Relaxed structures: PbTiTa2Se8

In PbTiTa2Se8, every Ti atom was replaced by Zr or Hf. Each began in the structure of PbTiTa2Se8, and the atoms and the lattice relaxed within its symmetry.

PbHfTa2Se8 (Cm), held on the lattice of PbTiTa2Se8, relaxed in PBEsol (GPAW):
{"group": "Cm", "cell": {"a": 18.624, "b": 4.992, "c": 6.898, "beta": 96.9}, "sites": [["Hf", "2a", 0.2307, 0, 0.019], ["Pb", "2a", 0.3008, 0.5, 0.5987], ["Se", "2a", 0.0249, 0.5, 0.1034], ["Se", "2a", 0.0943, 0, 0.8685], ["Se", "2a", 0.1441, 0.5, 0.4663], ["Se", "2a", 0.2121, 0.5, 0.9973], ["Se", "2a", 0.2791, 0, 0.3716], ["Se", "2a", 0.3491, 0, 0.8712], ["Se", "2a", 0.395, 0.5, 0.278], ["Se", "2a", 0.4704, 0, 0.579], ["Ta", "2a", 0.0873, 0.5, 0.7557], ["Ta", "2a", 0.4122, 0, 0.2244]]}
